Relaxed structures: Cd2Zn3S2Te3

One point defect at a time was put into Cd2Zn3S2Te3: S vacancy (next to 1 Cd and 3 Zn); Zn interstitial. The perfect cell has 30 atoms. Its lattice was held, and the atoms relaxed.

A neutral S vacancy (next to 1 Cd and 3 Zn) in Cd2Zn3S2Te3 (R3m), 30-atom cell, relaxed in HSE06:
29
Lattice="0 7.3873 0 -6.3976 3.6937 0 0 -2.4624 17.4983" pbc="T T T"
Te -4.264 2.485 1.028
Te 0 2.489 0.97
Te -2.133 6.178 1.028
Zn -2.106 1.266 1.979
Zn -4.291 4.96 1.979
Zn 0 4.966 1.993
Te -2.124 1.349 4.622
Te -4.274 5.043 4.622
Te 0 5.109 4.641
Zn -2.111 3.824 5.549
Zn -4.286 7.517 5.549
Zn 0 0.208 5.723
S -2.129 3.879 7.873
S -4.268 7.572 7.873
S 0 0.315 8.081
Cd -4.255 2.649 8.574
Cd -2.143 6.342 8.574
Cd 0 2.965 9.186
S -4.155 2.34 11.172
S -2.243 6.033 11.172
Zn 0 4.484 11.395
Zn -2.837 0.677 12.072
Zn -3.561 4.37 12.072
Te 0 4.705 14.229
Te -2.103 1.12 14.519
Te -4.295 4.814 14.519
Cd 0 -0.31 15.649
Cd -2.09 3.653 15.73
Cd -4.308 7.346 15.73

A neutral S vacancy (next to 1 Cd and 3 Zn) in Cd2Zn3S2Te3 (R3m), 30-atom cell, relaxed in PBEsol:
29
Lattice="0 7.2963 0 -6.3187 3.6481 0 0 -2.4321 17.2957" pbc="T T T"
Te -4.21 2.459 1.017
Te 0 2.466 0.971
Te -2.109 6.107 1.017
Zn -2.082 1.252 1.961
Zn -4.237 4.9 1.961
Zn 0 4.914 1.975
Te -2.1 1.332 4.573
Te -4.219 4.981 4.573
Te 0 5.056 4.595
Zn -2.083 3.776 5.487
Zn -4.236 7.424 5.487
Zn 0 0.212 5.669
S -2.091 3.822 7.785
S -4.227 7.47 7.785
S 0 0.339 8.001
Cd -4.207 2.617 8.466
Cd -2.112 6.265 8.466
Cd 0 2.916 9.114
S -4.139 2.284 11.039
S -2.18 5.932 11.039
Zn 0 4.475 11.244
Zn -2.812 0.644 11.928
Zn -3.507 4.293 11.928
Te 0 4.638 14.025
Te -2.055 1.114 14.337
Te -4.264 4.762 14.337
Cd 0 -0.338 15.486
Cd -2.071 3.626 15.541
Cd -4.248 7.274 15.541

A neutral S vacancy (next to 1 Cd and 3 Zn) in Cd2Zn3S2Te3 (R3m), 30-atom cell, relaxed in r2SCAN:
29
Lattice="0 7.3593 0 -6.3733 3.6796 0 0 -2.4531 17.4403" pbc="T T T"
Te -4.247 2.484 1.031
Te 0 2.49 0.988
Te -2.126 6.163 1.031
Zn -2.101 1.267 1.982
Zn -4.273 4.947 1.982
Zn 0 4.962 1.996
Te -2.119 1.345 4.613
Te -4.255 5.025 4.613
Te 0 5.096 4.633
Zn -2.099 3.809 5.532
Zn -4.274 7.489 5.532
Zn 0 0.216 5.71
S -2.107 3.855 7.841
S -4.266 7.534 7.841
S 0 0.335 8.055
Cd -4.241 2.639 8.526
Cd -2.133 6.319 8.526
Cd 0 2.948 9.207
S -4.146 2.316 11.127
S -2.227 5.995 11.127
Zn 0 4.489 11.361
Zn -2.834 0.656 12.019
Zn -3.539 4.336 12.019
Te 0 4.685 14.159
Te -2.084 1.111 14.448
Te -4.289 4.791 14.448
Cd 0 -0.325 15.617
Cd -2.085 3.639 15.673
Cd -4.288 7.319 15.673

A neutral Zn interstitial in Cd2Zn3S2Te3 (R3m), 30-atom cell, relaxed in HSE06:
31
Lattice="0 7.3873 0 -6.3976 3.6937 0 0 -2.4624 17.4983" pbc="T T T"
Te -0.014 2.459 1.035
Te -2.156 6.178 1.024
Te -4.278 2.472 1.121
Zn -2.133 1.237 2.002
Zn -0.051 4.932 1.952
Zn -4.285 4.952 1.997
Te -2.224 1.29 4.646
Te -4.364 4.98 4.643
Te -0.135 4.996 4.586
Zn -4.411 7.473 5.489
Zn -0.1 0.05 5.583
Zn -2.231 3.756 5.587
S -4.509 7.532 7.815
S -0.16 0.057 7.925
S -2.263 3.808 7.928
Cd -2.405 6.317 8.533
Cd -0.15 2.536 8.718
Cd -4.402 2.559 8.723
S -3.109 6.719 11.072
S -3.951 2.615 11.239
Zn -1.173 5.602 11.183
S -6.374 5.807 11.235
Zn -5.616 8.167 11.727
Zn -2.086 1.422 11.985
Zn -4.41 4.788 11.983
Te -6.22 8.514 14.4
Te -2.015 1.115 14.593
Te -4.114 4.887 14.591
Cd -6.225 3.553 15.725
Cd -1.935 3.616 15.714
Cd -4.2 7.354 15.847

A neutral Zn interstitial in Cd2Zn3S2Te3 (R3m), 30-atom cell, relaxed in PBEsol:
31
Lattice="0 7.2963 0 -6.3187 3.6481 0 0 -2.4321 17.2957" pbc="T T T"
Te -0.038 2.436 1.036
Te -2.149 6.119 1.029
Te -4.262 2.465 1.074
Zn -0.064 4.886 1.937
Zn -2.145 1.244 1.975
Zn -4.253 4.899 1.984
Te -0.126 4.929 4.541
Te -2.205 1.278 4.59
Te -4.309 4.918 4.597
Zn -0.104 0.048 5.513
Zn -2.201 3.711 5.528
Zn -4.348 7.376 5.45
S -0.143 0.054 7.828
S -2.221 3.752 7.841
S -4.421 7.423 7.752
Cd -2.337 6.221 8.5
Cd -4.339 2.526 8.624
Cd -0.138 2.499 8.622
Zn -1.061 5.475 10.988
S -3.036 6.615 11.028
S -3.836 2.57 11.114
S -6.252 5.68 11.11
Zn -5.396 7.977 11.46
Zn -2.006 1.373 11.89
Zn -4.302 4.695 11.889
Te -6.268 8.478 14.033
Te -2.049 1.134 14.47
Te -4.123 4.86 14.468
Cd -1.92 3.63 15.549
Cd -6.204 3.484 15.557
Cd -4.316 7.361 15.606

A neutral Zn interstitial in Cd2Zn3S2Te3 (R3m), 30-atom cell, relaxed in r2SCAN:
31
Lattice="0 7.3593 0 -6.3733 3.6796 0 0 -2.4531 17.4403" pbc="T T T"
Te -2.163 6.166 1.041
Te -4.286 2.478 1.108
Te -0.033 2.457 1.051
Zn -2.151 1.246 2
Zn -4.286 4.94 2.002
Zn -0.063 4.926 1.957
Te -2.222 1.288 4.634
Te -4.349 4.963 4.636
Te -0.132 4.975 4.58
Zn -4.393 7.444 5.484
Zn -0.104 0.051 5.558
Zn -2.223 3.742 5.568
S -4.483 7.499 7.798
S -0.154 0.057 7.887
S -2.25 3.789 7.894
Cd -2.383 6.286 8.523
Cd -0.149 2.523 8.698
Cd -4.384 2.552 8.701
Zn -1.115 5.549 11.074
S -3.051 6.667 11.082
S -3.884 2.6 11.21
S -6.32 5.741 11.206
Zn -5.544 8.106 11.606
Zn -2.042 1.395 11.969
Zn -4.357 4.749 11.967
Te -6.255 8.515 14.245
Te -2.031 1.127 14.565
Te -4.125 4.88 14.562
Cd -6.226 3.523 15.689
Cd -1.927 3.631 15.678
Cd -4.265 7.373 15.766
